Relaxed structures: Bi4Te3

In Bi4Te3, one Bi atom in 16 (6-fold site) was replaced by Sr, Y or Er. All runs used one cell of 28 atoms, in which the atoms and the lattice relaxed.

Bi4Te3 (R-3m), relaxed in r2SCAN+D3(BJ)-ATM (our DFT code):
{"group": "R-3m", "cell": {"a": 4.451, "c": 42.89}, "sites": [["Bi", "6c", 0, 0, 0.1476], ["Bi", "6c", 0, 0, 0.2865], ["Te", "3a", 0, 0, 0], ["Te", "6c", 0, 0, 0.4195]]}

Bi4Te3 (R-3m), relaxed in HISS (our DFT code):
{"group": "R-3m", "cell": {"a": 4.433, "c": 43.288}, "sites": [["Bi", "6c", 0, 0, 0.148], ["Bi", "6c", 0, 0, 0.287], ["Te", "3a", 0, 0, 0], ["Te", "6c", 0, 0, 0.4182]]}

Bi4Te3 (R-3m), relaxed in optB88-vdW (CP2K):
{"group": "R-3m", "cell": {"a": 4.557, "c": 43.29}, "sites": [["Bi", "6c", 0, 0, 0.1473], ["Bi", "6c", 0, 0, 0.2863], ["Te", "3a", 0, 0, 0], ["Te", "6c", 0, 0, 0.4203]]}

Sr substituting for Bi (6-fold site) in Bi4Te3 (R-3m), 1 in 16, relaxed in r2SCAN (our DFT code):
{"group": "R3m", "cell": {"a": 8.952, "c": 43.855}, "sites": [["Bi", "3a", 0, 0, 0.1482], ["Bi", "3a", 0, 0, 0.7146], ["Bi", "3a", 0, 0, 0.8514], ["Bi", "9b", 0.1669, 0.3337, 0.4811], ["Bi", "9b", 0.167, 0.334, 0.0461], ["Bi", "9b", 0.1671, 0.3341, 0.1848], ["Bi", "9b", 0.1701, 0.3401, 0.6184], ["Sr", "3a", 0, 0, 0.2911], ["Te", "3a", 0, 0, 0.4183], ["Te", "3a", 0, 0, 0.581], ["Te", "3a", 0, 0, 0.9997], ["Te", "9b", 0.0091, 0.5045, 0.5806], ["Te", "9b", 0.1685, 0.337, 0.7523], ["Te", "9b", 0.1708, 0.3415, 0.3353]]}

Sr substituting for Bi (6-fold site) in Bi4Te3 (R-3m), 1 in 16, relaxed in PBEsol (our DFT code):
{"group": "R3m", "cell": {"a": 8.875, "c": 41.892}, "sites": [["Bi", "3a", 0, 0, 0.1472], ["Bi", "3a", 0, 0, 0.716], ["Bi", "3a", 0, 0, 0.8525], ["Bi", "9b", 0.1667, 0.3335, 0.4799], ["Bi", "9b", 0.1669, 0.3338, 0.0474], ["Bi", "9b", 0.1672, 0.3343, 0.1861], ["Bi", "9b", 0.1691, 0.3381, 0.6176], ["Sr", "3a", 0, 0, 0.2896], ["Te", "3a", 0, 0, 0.4219], ["Te", "3a", 0, 0, 0.5777], ["Te", "3a", 0, 0, 0.9999], ["Te", "9b", 0.0074, 0.5037, 0.5773], ["Te", "9b", 0.1688, 0.3376, 0.7555], ["Te", "9b", 0.1715, 0.3431, 0.3348]]}

Sr substituting for Bi (6-fold site) in Bi4Te3 (R-3m), 1 in 16, relaxed in SOGGA (VASP):
{"group": "R3m", "cell": {"a": 8.817, "c": 41.594}, "sites": [["Bi", "3a", 0, 0, 0.353], ["Bi", "3a", 0, 0, 0.6473], ["Bi", "3a", 0, 0, 0.7834], ["Bi", "9b", 0.0003, 0.5001, 0.3538], ["Bi", "9b", 0.0006, 0.5003, 0.7858], ["Bi", "9b", 0.0013, 0.5007, 0.647], ["Bi", "9b", 0.0047, 0.5023, 0.2159], ["Sr", "3a", 0, 0, 0.2105], ["Te", "3a", 0, 0, 0.0775], ["Te", "3a", 0, 0, 0.5002], ["Te", "3a", 0, 0, 0.923], ["Te", "9b", 0.0049, 0.5024, 0.0771], ["Te", "9b", 0.011, 0.5055, 0.4985], ["Te", "9b", 0.1702, 0.3403, 0.2568]]}

Sr substituting for Bi (6-fold site) in Bi4Te3 (R-3m), 1 in 16, relaxed in r2SCAN+D3(BJ)-ATM (our DFT code):
{"group": "R3m", "cell": {"a": 8.907, "c": 43.238}, "sites": [["Bi", "3a", 0, 0, 0.148], ["Bi", "3a", 0, 0, 0.7151], ["Bi", "3a", 0, 0, 0.8516], ["Bi", "9b", 0.1668, 0.3335, 0.4807], ["Bi", "9b", 0.167, 0.334, 0.0465], ["Bi", "9b", 0.1671, 0.3342, 0.1851], ["Bi", "9b", 0.1698, 0.3396, 0.6181], ["Sr", "3a", 0, 0, 0.2907], ["Te", "3a", 0, 0, 0.4194], ["Te", "3a", 0, 0, 0.58], ["Te", "3a", 0, 0, 0.9998], ["Te", "9b", 0.0081, 0.5041, 0.5796], ["Te", "9b", 0.1685, 0.3371, 0.7533], ["Te", "9b", 0.1709, 0.3418, 0.3351]]}

Sr substituting for Bi (6-fold site) in Bi4Te3 (R-3m), 1 in 16, relaxed in HSE06 (our DFT code):
{"group": "R3m", "cell": {"a": 8.897, "c": 43.713}, "sites": [["Bi", "3a", 0, 0, 0.1483], ["Bi", "3a", 0, 0, 0.7148], ["Bi", "3a", 0, 0, 0.8516], ["Bi", "9b", 0.167, 0.334, 0.4811], ["Bi", "9b", 0.1672, 0.3345, 0.1849], ["Bi", "9b", 0.1673, 0.3346, 0.046], ["Bi", "9b", 0.1702, 0.3404, 0.6185], ["Sr", "3a", 0, 0, 0.2908], ["Te", "3a", 0, 0, 0.4182], ["Te", "3a", 0, 0, 0.5811], ["Te", "3a", 0, 0, 0.9997], ["Te", "9b", 0.0109, 0.5055, 0.5805], ["Te", "9b", 0.1686, 0.3372, 0.7522], ["Te", "9b", 0.1708, 0.3416, 0.3354]]}

Sr substituting for Bi (6-fold site) in Bi4Te3 (R-3m), 1 in 16, relaxed in optB88-vdW (CP2K):
{"group": "R3m", "cell": {"a": 9.105, "c": 43.571}, "sites": [["Bi", "3a", 0, 0, 0.3525], ["Bi", "3a", 0, 0, 0.6476], ["Bi", "3a", 0, 0, 0.7849], ["Bi", "9b", 0.0006, 0.5003, 0.648], ["Bi", "9b", 0.0012, 0.5006, 0.3527], ["Bi", "9b", 0.0012, 0.5006, 0.7867], ["Bi", "9b", 0.0053, 0.5027, 0.2153], ["Sr", "3a", 0, 0, 0.2095], ["Te", "3a", 0, 0, 0.0797], ["Te", "3a", 0, 0, 0.5002], ["Te", "3a", 0, 0, 0.921], ["Te", "9b", 0.0024, 0.5012, 0.0795], ["Te", "9b", 0.0052, 0.5026, 0.4988], ["Te", "9b", 0.1688, 0.3377, 0.254]]}

Y substituting for Bi (6-fold site) in Bi4Te3 (R-3m), 1 in 16, relaxed in r2SCAN (our DFT code):
{"group": "R3m", "cell": {"a": 8.919, "c": 44.025}, "sites": [["Bi", "3a", 0, 0, 0.3517], ["Bi", "3a", 0, 0, 0.6492], ["Bi", "3a", 0, 0, 0.7849], ["Bi", "9b", 0.0012, 0.5006, 0.7877], ["Bi", "9b", 0.0015, 0.5007, 0.6484], ["Bi", "9b", 0.0031, 0.5015, 0.2139], ["Bi", "9b", 0.1669, 0.3338, 0.6861], ["Te", "3a", 0, 0, 0.0824], ["Te", "3a", 0, 0, 0.5002], ["Te", "3a", 0, 0, 0.9184], ["Te", "9b", 0.0007, 0.5004, 0.0819], ["Te", "9b", 0.0082, 0.5041, 0.9166], ["Te", "9b", 0.1696, 0.3391, 0.8337], ["Y", "3a", 0, 0, 0.2081]]}

Y substituting for Bi (6-fold site) in Bi4Te3 (R-3m), 1 in 16, relaxed in PBEsol (our DFT code):
{"group": "R3m", "cell": {"a": 8.857, "c": 41.71}, "sites": [["Bi", "3a", 0, 0, 0.3529], ["Bi", "3a", 0, 0, 0.6474], ["Bi", "3a", 0, 0, 0.7841], ["Bi", "9b", 0.0007, 0.5003, 0.786], ["Bi", "9b", 0.0008, 0.5004, 0.3538], ["Bi", "9b", 0.0011, 0.5005, 0.647], ["Bi", "9b", 0.0025, 0.5013, 0.2154], ["Te", "3a", 0, 0, 0.0784], ["Te", "3a", 0, 0, 0.5003], ["Te", "3a", 0, 0, 0.9224], ["Te", "9b", 0.0005, 0.5003, 0.0782], ["Te", "9b", 0.0114, 0.5057, 0.9205], ["Te", "9b", 0.1687, 0.3375, 0.834], ["Y", "3a", 0, 0, 0.2097]]}

Y substituting for Bi (6-fold site) in Bi4Te3 (R-3m), 1 in 16, relaxed in SOGGA (VASP):
{"group": "R3m", "cell": {"a": 8.803, "c": 41.37}, "sites": [["Bi", "3a", 0, 0, 0.3533], ["Bi", "3a", 0, 0, 0.647], ["Bi", "3a", 0, 0, 0.7839], ["Bi", "9b", 0.0007, 0.5004, 0.7859], ["Bi", "9b", 0.001, 0.5005, 0.6467], ["Bi", "9b", 0.0012, 0.5006, 0.354], ["Bi", "9b", 0.0025, 0.5013, 0.2156], ["Te", "3a", 0, 0, 0.0777], ["Te", "3a", 0, 0, 0.5004], ["Te", "3a", 0, 0, 0.923], ["Te", "9b", 0.001, 0.5005, 0.0775], ["Te", "9b", 0.0123, 0.5062, 0.9213], ["Te", "9b", 0.1681, 0.3362, 0.834], ["Y", "3a", 0, 0, 0.2097]]}

Y substituting for Bi (6-fold site) in Bi4Te3 (R-3m), 1 in 16, relaxed in r2SCAN+D3(BJ)-ATM (our DFT code):
{"group": "R3m", "cell": {"a": 8.885, "c": 43.207}, "sites": [["Bi", "3a", 0, 0, 0.352], ["Bi", "3a", 0, 0, 0.6486], ["Bi", "3a", 0, 0, 0.7845], ["Bi", "9b", 0.001, 0.5005, 0.7871], ["Bi", "9b", 0.0013, 0.5006, 0.648], ["Bi", "9b", 0.0029, 0.5015, 0.2145], ["Bi", "9b", 0.1668, 0.3335, 0.6863], ["Te", "3a", 0, 0, 0.0811], ["Te", "3a", 0, 0, 0.5003], ["Te", "3a", 0, 0, 0.9197], ["Te", "9b", 0.0008, 0.5004, 0.0806], ["Te", "9b", 0.0089, 0.5044, 0.918], ["Te", "9b", 0.1692, 0.3384, 0.8338], ["Y", "3a", 0, 0, 0.2087]]}

Y substituting for Bi (6-fold site) in Bi4Te3 (R-3m), 1 in 16, relaxed in HSE06 (our DFT code):
{"group": "R3m", "cell": {"a": 8.87, "c": 43.689}, "sites": [["Bi", "3a", 0, 0, 0.3519], ["Bi", "3a", 0, 0, 0.6492], ["Bi", "3a", 0, 0, 0.7845], ["Bi", "9b", 0.0013, 0.5007, 0.7876], ["Bi", "9b", 0.0014, 0.5007, 0.6484], ["Bi", "9b", 0.0031, 0.5015, 0.2139], ["Bi", "9b", 0.167, 0.3339, 0.6863], ["Te", "3a", 0, 0, 0.0821], ["Te", "3a", 0, 0, 0.5002], ["Te", "3a", 0, 0, 0.9186], ["Te", "9b", 0.001, 0.5005, 0.0816], ["Te", "9b", 0.0075, 0.5038, 0.9169], ["Te", "9b", 0.1693, 0.3386, 0.8336], ["Y", "3a", 0, 0, 0.2082]]}

Y substituting for Bi (6-fold site) in Bi4Te3 (R-3m), 1 in 16, relaxed in HISS (our DFT code):
{"group": "R3m", "cell": {"a": 8.851, "c": 43.669}, "sites": [["Bi", "3a", 0, 0, 0.3517], ["Bi", "3a", 0, 0, 0.6493], ["Bi", "3a", 0, 0, 0.7841], ["Bi", "9b", 0.0013, 0.5007, 0.6485], ["Bi", "9b", 0.0017, 0.5008, 0.7878], ["Bi", "9b", 0.0034, 0.5017, 0.214], ["Bi", "9b", 0.1669, 0.3339, 0.686], ["Te", "3a", 0, 0, 0.0825], ["Te", "3a", 0, 0, 0.5002], ["Te", "3a", 0, 0, 0.9182], ["Te", "9b", 0.0008, 0.5004, 0.0819], ["Te", "9b", 0.0056, 0.5028, 0.9168], ["Te", "9b", 0.1697, 0.3394, 0.8336], ["Y", "3a", 0, 0, 0.2082]]}

Y substituting for Bi (6-fold site) in Bi4Te3 (R-3m), 1 in 16, relaxed in optB88-vdW (CP2K):
{"group": "R3m", "cell": {"a": 9.081, "c": 43.555}, "sites": [["Bi", "3a", 0, 0, 0.3523], ["Bi", "3a", 0, 0, 0.6477], ["Bi", "3a", 0, 0, 0.7845], ["Bi", "9b", 0.0009, 0.5004, 0.6477], ["Bi", "9b", 0.0011, 0.5005, 0.3529], ["Bi", "9b", 0.0016, 0.5008, 0.7871], ["Bi", "9b", 0.0031, 0.5016, 0.2149], ["Te", "3a", 0, 0, 0.0802], ["Te", "3a", 0, 0, 0.5003], ["Te", "3a", 0, 0, 0.9206], ["Te", "9b", 0.0144, 0.5072, 0.9183], ["Te", "9b", 0.1667, 0.3335, 0.4134], ["Te", "9b", 0.171, 0.342, 0.8344], ["Y", "3a", 0, 0, 0.2084]]}
